Relaxed structures: Pb2TiSnO6

Films of Pb2TiSnO6 with (010) faces were cut to different thicknesses. Each has the bulk's composition, and bare surfaces. Indices refer to the conventional cell of the ordered crystal (Amm2). The in-plane lattice was held at the bulk's, and all atoms relaxed.

Pb2TiSnO6 (Amm2), relaxed in PBE (VASP):
{"group": "Amm2", "cell": {"a": 3.999, "b": 7.997, "c": 8.693}, "sites": [["O", "2a", 0, 0, 0.5209], ["O", "2a", 0, 0, 0.9936], ["O", "2b", 0.5, 0, 0.2454], ["O", "2b", 0.5, 0, 0.7444], ["O", "4e", 0.5, 0.2391, 0.0029], ["Pb", "4d", 0, 0.2248, 0.1872], ["Sn", "2b", 0.5, 0, 0.4772], ["Ti", "2b", 0.5, 0, 0.9481]]}

The (010) surface of Pb2TiSnO6 (Amm2), 4.0 Å film, relaxed in PBE (VASP):
10
Lattice="8.693 0 0 0 3.9985 0 0 0 16.8237" pbc="T T F"
Pb 2.926 0 6.616
O 4.201 1.999 6.657
O 0.035 0 8.412
O 4.333 0 8.412
O 1.931 1.999 8.412
Ti 4.885 1.999 8.412
O 6.683 1.999 8.412
Sn 8.65 1.999 8.412
Pb 2.926 0 10.208
O 4.201 1.999 10.167

The (010) surface of Pb2TiSnO6 (Amm2), 8.0 Å film, relaxed in PBE (VASP):
20
Lattice="8.693 0 0 0 3.9985 0 0 0 20.8222" pbc="T T F"
Pb 2.945 0 6.427
O 4.387 1.999 6.478
O 1.831 1.999 7.704
Ti 4.923 1.999 8.188
O 4.349 0 8.298
O 6.705 1.999 8.291
Sn 0.052 1.999 8.573
O 8.592 0 8.787
Pb 2.795 0 10.108
O 4.192 1.999 10.144
Pb 7.141 0 10.714
O 8.538 1.999 10.679
O 4.246 0 12.035
Sn 4.399 1.999 12.249
O 0.002 0 12.524
O 2.359 1.999 12.531
Ti 0.577 1.999 12.634
O 6.178 1.999 13.118
O 0.041 1.999 14.344
Pb 7.291 0 14.395

The (010) surface of Pb2TiSnO6 (Amm2), 12.0 Å film, relaxed in PBE (VASP):
30
Lattice="8.693 0 0 0 3.9985 0 0 0 24.8208" pbc="T T F"
Pb 2.991 0 6.491
O 4.467 1.999 6.578
O 1.918 1.999 7.709
Ti 4.892 1.999 8.307
O 4.326 0 8.424
Sn 0.072 1.999 8.445
O 8.558 0 8.482
O 6.672 1.999 8.48
Pb 2.742 0 10.237
O 4.169 1.999 10.313
O 0.03 1.999 10.51
Pb 7.078 0 10.595
O 0.036 0 12.41
O 4.079 0 12.41
Ti 0.455 1.999 12.41
O 2.214 1.999 12.41
Sn 4.501 1.999 12.41
O 6.509 1.999 12.41
Pb 7.078 0 14.226
O 0.03 1.999 14.311
O 4.169 1.999 14.508
Pb 2.742 0 14.584
O 8.558 0 16.339
O 6.672 1.999 16.34
O 4.326 0 16.397
Sn 0.072 1.999 16.376
Ti 4.892 1.999 16.514
O 1.918 1.999 17.112
O 4.467 1.999 18.243
Pb 2.991 0 18.33

The (010) surface of Pb2TiSnO6 (Amm2), 16.0 Å film, relaxed in PBE (VASP):
40
Lattice="8.693 0 0 0 3.9985 0 0 0 28.8193" pbc="T T F"
Pb 3.003 0 6.487
O 4.483 1.999 6.578
O 1.918 1.999 7.697
Ti 4.901 1.999 8.308
O 4.336 0 8.42
O 8.568 0 8.499
Sn 0.086 1.999 8.464
O 6.683 1.999 8.511
Pb 2.735 0 10.224
O 4.14 1.999 10.286
O 0.077 1.999 10.536
Pb 7.088 0 10.602
O 4.11 0 12.328
Ti 0.45 1.999 12.445
Sn 4.509 1.999 12.37
O 6.523 1.999 12.366
O 0.041 0 12.452
O 2.212 1.999 12.484
Pb 7.043 0 14.214
O 8.64 1.999 14.36
O 4.293 1.999 14.459
Pb 2.697 0 14.606
O 6.558 1.999 16.335
O 4.388 0 16.367
Sn 0.162 1.999 16.449
Ti 4.796 1.999 16.374
O 8.457 0 16.492
O 2.176 1.999 16.453
Pb 2.741 0 18.217
O 4.423 1.999 18.283
O 8.486 1.999 18.534
Pb 7.082 0 18.595
O 4.221 0 20.32
O 2.336 1.999 20.308
O 8.682 0 20.399
Sn 4.432 1.999 20.355
Ti 0.555 1.999 20.511
O 6.265 1.999 21.123
O 0.136 1.999 22.241
Pb 7.349 0 22.332
